Relaxed structures: CoNiGe2Si2

Shear strain was applied to CoNiGe2Si2 between [1-100] and [0001]. The strain is the decrease of the right angle between them, in hundredths of a radian. Indices refer to the conventional cell of the ordered crystal (R-3m). Only the atoms relaxed in the strained cells.

CoNiGe2Si2 (R-3m), relaxed in PBEsol (GPAW):
{"group": "R-3m", "cell": {"a": 3.87, "c": 19.115}, "sites": [["Co", "3a", 0, 0, 0], ["Ge", "6c", 0, 0, 0.1218], ["Ni", "3b", 0, 0, 0.5], ["Si", "6c", 0, 0, 0.3708]]}

CoNiGe2Si2 (R-3m), +1.12% shear strain between [1-100] and [0001], relaxed in PBEsol (GPAW):
{"group": "C2/m", "cell": {"a": 6.705, "b": 3.871, "c": 6.727, "beta": 108.76}, "sites": [["Co", "2a", 0, 0, 0], ["Ge", "4i", 0.1225, 0, 0.3654], ["Ni", "2d", 0, 0.5, 0.5], ["Si", "4i", 0.1299, 0.5, 0.8878]]}

CoNiGe2Si2 (R-3m), +2.25% shear strain between [1-100] and [0001], relaxed in PBEsol (GPAW):
{"group": "C2/m", "cell": {"a": 6.705, "b": 3.871, "c": 6.703, "beta": 108.18}, "sites": [["Co", "2a", 0, 0, 0], ["Ge", "4i", 0.1232, 0, 0.3654], ["Ni", "2d", 0, 0.5, 0.5], ["Si", "4i", 0.1305, 0.5, 0.8878]]}

CoNiGe2Si2 (R-3m), +3.38% shear strain between [1-100] and [0001], relaxed in PBEsol (GPAW):
{"group": "C2/m", "cell": {"a": 6.706, "b": 3.871, "c": 6.679, "beta": 107.6}, "sites": [["Co", "2a", 0, 0, 0], ["Ge", "4i", 0.1239, 0, 0.3655], ["Ni", "2d", 0, 0.5, 0.5], ["Si", "4i", 0.131, 0.5, 0.8879]]}
